Relaxed structures: Ni2Se3

One point defect at a time was put into Ni2Se3: Ni vacancy; Se vacancy; Se interstitial. The perfect cell has 30 atoms. Its lattice was held, and the atoms relaxed.

A neutral Ni vacancy in Ni2Se3 (R-3c), 30-atom cell, relaxed in r2SCAN:
29
Lattice="-3.0574 5.2955 0 3.0574 5.2955 0 0 0 -16.0263" pbc="T T T"
Ni 0 3.53 -15.854
Se -0.929 5.44 -14.701
Se 1.869 7.066 -14.701
Se -0.939 8.676 -14.701
Ni 0 0 -13.566
Ni 0 7.061 -13.127
Se 0.93 1.624 -11.999
Se -2.117 3.678 -11.999
Se 1.186 5.29 -11.999
Ni 0 3.53 -10.86
Ni 0 0 -10.435
Se -0.928 1.896 -9.29
Se 1.879 3.543 -9.29
Se -0.951 5.151 -9.29
Ni 0 7.061 -8.16
Ni 0 3.53 -7.724
Se 0.963 5.447 -6.662
Se -1.879 7.033 -6.662
Se 0.916 8.702 -6.662
Ni 0 7.061 -5.085
Se -0.87 1.709 -4.078
Se 2.012 3.687 -4.078
Se -1.142 5.195 -4.078
Ni 0 3.53 -2.839
Ni 0 0 -2.626
Se 0.922 1.856 -1.364
Se -1.912 3.569 -1.364
Se 0.989 5.167 -1.364
Ni 0 7.061 -0.251

A neutral Ni vacancy in Ni2Se3 (R-3c), 30-atom cell, relaxed in PBEsol:
29
Lattice="-3.0517 5.2856 0 3.0517 5.2856 0 0 0 -15.5435" pbc="T T T"
Ni 0 3.524 -15.372
Se -0.926 5.431 -14.263
Se 1.863 7.053 -14.263
Se -0.936 8.658 -14.263
Ni 0 0 -13.182
Ni 0 7.047 -12.685
Se 0.925 1.621 -11.617
Se -2.11 3.674 -11.617
Se 1.185 5.276 -11.617
Ni 0 3.524 -10.515
Ni 0 0 -10.061
Se -0.952 1.883 -8.97
Se 1.897 3.519 -8.97
Se -0.945 5.169 -8.97
Ni 0 7.047 -7.826
Ni 0 3.524 -7.47
Se 1.039 5.369 -6.423
Se -1.974 6.987 -6.423
Se 0.934 8.787 -6.423
Ni 0 7.047 -5
Se -0.868 1.716 -4.023
Se 2 3.676 -4.023
Se -1.132 5.18 -4.023
Ni 0 3.524 -2.805
Ni 0 0 -2.609
Se 0.921 1.846 -1.346
Se -1.914 3.565 -1.346
Se 0.993 5.16 -1.346
Ni 0 7.047 -0.286

A neutral Se vacancy in Ni2Se3 (R-3c), 30-atom cell, relaxed in r2SCAN:
{"group": "C2", "cell": {"a": 10.591, "b": 6.115, "c": 16.026, "beta": 90.0}, "sites": [["Ni", "4c", 0.001, 0.3328, 0.9018], ["Ni", "4c", 0.0047, 0.3247, 0.5967], ["Ni", "4c", 0.1627, 0.8341, 0.2653], ["Ni", "4c", 0.1658, 0.831, 0.0705], ["Ni", "4c", 0.1702, 0.8321, 0.7595], ["Ni", "4c", 0.1759, 0.8437, 0.5733], ["Se", "2a", 0, 0.0259, 0], ["Se", "4c", 0.01, 0.6815, 0.1681], ["Se", "4c", 0.0168, 0.979, 0.6621], ["Se", "4c", 0.1526, 0.4845, 0], ["Se", "4c", 0.1531, 0.1827, 0.4991], ["Se", "4c", 0.1656, 0.1383, 0.1684], ["Se", "4c", 0.1669, 0.5296, 0.6592], ["Se", "4c", 0.1671, 0.4933, 0.3349], ["Se", "4c", 0.1816, 0.1792, 0.8307]]}

A neutral Se vacancy in Ni2Se3 (R-3c), 30-atom cell, relaxed in PBEsol:
{"group": "C2", "cell": {"a": 10.571, "b": 6.103, "c": 15.544, "beta": 90.0}, "sites": [["Ni", "4c", 0.0003, 0.3338, 0.8996], ["Ni", "4c", 0.0031, 0.3252, 0.5955], ["Ni", "4c", 0.1659, 0.8364, 0.2674], ["Ni", "4c", 0.1661, 0.8317, 0.0689], ["Ni", "4c", 0.1688, 0.834, 0.7598], ["Ni", "4c", 0.1739, 0.8401, 0.5723], ["Se", "2a", 0, 0.0265, 0], ["Se", "4c", 0.0112, 0.6819, 0.1691], ["Se", "4c", 0.0135, 0.9797, 0.6606], ["Se", "4c", 0.1523, 0.4856, 0.9996], ["Se", "4c", 0.1553, 0.1785, 0.4995], ["Se", "4c", 0.1646, 0.5273, 0.6593], ["Se", "4c", 0.1671, 0.1398, 0.1685], ["Se", "4c", 0.1685, 0.4932, 0.3353], ["Se", "4c", 0.1806, 0.1791, 0.8307]]}

A neutral Se interstitial in Ni2Se3 (R-3c), 30-atom cell, relaxed in r2SCAN:
{"group": "P-3", "cell": {"a": 6.115, "c": 16.026}, "sites": [["Ni", "2c", 0, 0, 0.1688], ["Ni", "2c", 0, 0, 0.3516], ["Ni", "2d", "1/3", "2/3", 0.0068], ["Ni", "2d", "1/3", "2/3", 0.3253], ["Ni", "2d", "1/3", "2/3", 0.5139], ["Ni", "2d", "1/3", "2/3", 0.8084], ["Se", "1a", 0, 0, 0], ["Se", "6g", 0.0021, 0.3135, 0.7424], ["Se", "6g", 0.0143, 0.6478, 0.9096], ["Se", "6g", 0.025, 0.3569, 0.4193]]}

A neutral Se interstitial in Ni2Se3 (R-3c), 30-atom cell, relaxed in PBEsol:
{"group": "P-3", "cell": {"a": 6.103, "c": 15.544}, "sites": [["Ni", "2c", 0, 0, 0.1666], ["Ni", "2c", 0, 0, 0.3523], ["Ni", "2d", "1/3", "2/3", 0.0083], ["Ni", "2d", "1/3", "2/3", 0.3251], ["Ni", "2d", "1/3", "2/3", 0.5146], ["Ni", "2d", "1/3", "2/3", 0.8056], ["Se", "1a", 0, 0, 0], ["Se", "6g", 0.0002, 0.6868, 0.2577], ["Se", "6g", 0.0155, 0.6447, 0.9084], ["Se", "6g", 0.0226, 0.3547, 0.4195]]}
